Relaxed structures: Pd3Au7

One point defect at a time was put into Pd3Au7: Pd vacancy (next to 12 Au); Pd vacancy (next to 10 Au and 2 Pd); Au-on-Pd antisite (next to 10 Au and 2 Pd). The perfect cell has 30 atoms. Its lattice was held, and the atoms relaxed.

A neutral Pd vacancy (next to 12 Au) in Pd3Au7 (C2/m), 30-atom cell, relaxed in r2SCAN:
{"group": "P-1", "cell": {"a": 7.036, "b": 7.571, "c": 9.972, "alpha": 109.6, "beta": 90.36, "gamma": 90.38}, "sites": [["Au", "1b", 0, 0, 0.5], ["Au", "2i", 0.0018, 0.1964, 0.8038], ["Au", "2i", 0.003, 0.2019, 0.2988], ["Au", "2i", 0.0041, 0.3955, 0.1003], ["Au", "2i", 0.3272, 0.803, 0.8676], ["Au", "2i", 0.329, 0.6002, 0.5652], ["Au", "2i", 0.331, 0.0004, 0.1642], ["Au", "2i", 0.3313, 0.7967, 0.3638], ["Au", "2i", 0.3339, 0.2024, 0.9694], ["Au", "2i", 0.3351, 0.1996, 0.4671], ["Au", "2i", 0.3356, 0.4007, 0.7697], ["Pd", "2i", 0.0011, 0.4017, 0.6024], ["Pd", "2i", 0.3293, 0.6, 0.0657], ["Pd", "2i", 0.3315, 0.0002, 0.6678], ["Pd", "2i", 0.3352, 0.3995, 0.2668]]}

A neutral Pd vacancy (next to 12 Au) in Pd3Au7 (C2/m), 30-atom cell, relaxed in PBEsol:
{"group": "P-1", "cell": {"a": 6.964, "b": 7.506, "c": 9.857, "alpha": 109.43, "beta": 90.15, "gamma": 90.3}, "sites": [["Au", "1b", 0, 0, 0.5], ["Au", "2i", 0.0013, 0.1965, 0.8036], ["Au", "2i", 0.0026, 0.2016, 0.2985], ["Au", "2i", 0.0034, 0.3962, 0.1001], ["Au", "2i", 0.3276, 0.8031, 0.8679], ["Au", "2i", 0.3296, 0.6002, 0.5656], ["Au", "2i", 0.3313, 0.0004, 0.1644], ["Au", "2i", 0.3318, 0.797, 0.3642], ["Au", "2i", 0.3333, 0.2019, 0.969], ["Au", "2i", 0.3345, 0.1997, 0.4669], ["Au", "2i", 0.3349, 0.4007, 0.7694], ["Pd", "2i", 0.0004, 0.4018, 0.602], ["Pd", "2i", 0.3304, 0.5996, 0.066], ["Pd", "2i", 0.3316, 0.0001, 0.6677], ["Pd", "2i", 0.3346, 0.3999, 0.2666]]}

A neutral Pd vacancy (next to 10 Au and 2 Pd) in Pd3Au7 (C2/m), 30-atom cell, relaxed in r2SCAN:
29
Lattice="-1.1958 -4.0799 5.6057 7.2911 -2.0399 0.0078 -1.1958 8.1598 5.6057" pbc="T T T"
Pd 0.008 0.003 0.016
Au 2.788 0.012 0.623
Au 1.134 2.018 1.721
Pd 3.89 -2.029 2.229
Au -0.563 0.005 2.812
Au -0.598 4.068 2.807
Pd 2.196 4.061 3.39
Au 4.976 -4.067 3.911
Au 4.928 -0.004 3.89
Au 0.511 -2.015 4.493
Au 0.513 2.01 4.491
Au 0.498 6.122 4.513
Au 3.28 -2.007 4.992
Au 3.283 1.999 4.991
Pd 6.093 -2.031 5.602
Pd 6.085 2.03 5.612
Au 1.594 -0.007 6.181
Au 1.599 4.075 6.199
Au 4.397 -4.078 6.728
Au 4.397 -0.002 6.711
Au 4.413 4.079 6.722
Au -0.073 2.033 7.316
Au -0.055 6.151 7.337
Pd 2.693 -2.044 7.835
Pd 2.702 2.035 7.835
Au -1.79 4.084 8.414
Pd 1.006 4.096 8.983
Au 3.778 -0.005 9.518
Au 2.109 2.046 10.624

A neutral Pd vacancy (next to 10 Au and 2 Pd) in Pd3Au7 (C2/m), 30-atom cell, relaxed in PBEsol:
29
Lattice="-1.1756 -4.0281 5.5573 7.2306 -2.014 0.0211 -1.1756 8.0561 5.5573" pbc="T T T"
Pd 0.007 0.004 0.014
Au 2.768 0.012 0.615
Au 1.126 1.992 1.705
Pd 3.857 -2.002 2.224
Au -0.559 0.005 2.785
Au -0.587 4.016 2.782
Pd 2.188 4.011 3.361
Au 4.944 -4.015 3.891
Au 4.901 -0.004 3.873
Au 0.517 1.985 4.45
Au 0.517 -1.99 4.453
Au 0.503 6.045 4.472
Au 3.262 -1.984 4.965
Au 3.265 1.976 4.964
Pd 6.054 -2.007 5.569
Pd 6.047 2.005 5.577
Au 1.595 -0.007 6.129
Au 1.597 4.023 6.145
Au 4.372 -4.026 6.682
Au 4.373 -0.003 6.668
Au 4.386 4.028 6.677
Au -0.06 2.007 7.251
Au -0.044 6.073 7.27
Pd 2.681 -2.019 7.782
Pd 2.69 2.009 7.781
Au -1.759 4.033 8.34
Pd 1.018 4.043 8.905
Au 3.766 -0.005 9.451
Au 2.109 2.02 10.546

A neutral Au-on-Pd antisite (next to 10 Au and 2 Pd) in Pd3Au7 (C2/m), 30-atom cell, relaxed in r2SCAN:
30
Lattice="-1.1958 -4.0799 5.6057 7.2911 -2.0399 0.0078 -1.1958 8.1598 5.6057" pbc="T T T"
Pd 7.288 -2.042 0.01
Pd 3.894 -2.038 2.231
Au 6.675 -2.042 2.808
Au 2.214 0 3.359
Pd 2.199 4.077 3.384
Au 4.969 -4.083 3.91
Au 5 0.003 3.922
Au 0.485 -2.048 4.499
Au 0.495 2.051 4.51
Au 0.496 6.116 4.494
Au 3.311 -2.049 5.033
Au 3.31 2.052 5.038
Pd -1.19 0.001 5.608
Pd -1.193 4.081 5.609
Au 1.599 -4.083 6.162
Au 1.598 0.003 6.216
Au 1.602 4.082 6.2
Au 4.401 -4.081 6.72
Au 4.404 0 6.724
Au 4.402 4.082 6.722
Au -0.088 -2.024 7.299
Au -0.073 2.043 7.315
Au -0.086 6.102 7.294
Pd 2.7 -2.042 7.84
Pd 2.701 2.041 7.844
Au -1.794 0.005 8.408
Au 5.492 2.036 8.419
Pd 1.002 4.081 8.98
Au 3.779 0 9.516
Au 2.107 2.036 10.623

A neutral Au-on-Pd antisite (next to 10 Au and 2 Pd) in Pd3Au7 (C2/m), 30-atom cell, relaxed in PBEsol:
30
Lattice="-1.1756 -4.0281 5.5573 7.2306 -2.014 0.0211 -1.1756 8.0561 5.5573" pbc="T T T"
Pd 3.865 -2.014 2.223
Au 6.626 -2.016 2.796
Au 2.201 0 3.337
Pd 2.19 4.025 3.356
Au 4.937 -4.031 3.89
Au 4.965 0.003 3.9
Au 0.49 -2.022 4.46
Au 0.499 2.025 4.469
Au 0.5 6.039 4.455
Au 3.291 -2.023 5.001
Au 3.291 2.026 5.006
Pd -1.171 0.001 5.559
Pd -1.173 4.029 5.56
Pd 6.052 6.04 5.58
Au 1.598 -4.031 6.115
Au 1.6 4.03 6.147
Au 1.597 0.002 6.162
Au 4.376 -4.029 6.676
Au 4.38 0.001 6.678
Au 4.377 4.029 6.678
Au -0.074 -2.001 7.236
Au -0.072 6.027 7.232
Au -0.061 2.016 7.251
Pd 2.691 -2.013 7.784
Pd 2.689 2.015 7.788
Au -1.763 0.005 8.335
Au 5.462 2.011 8.358
Pd 1.014 4.029 8.904
Au 3.767 0 9.447
Au 2.107 2.011 10.545
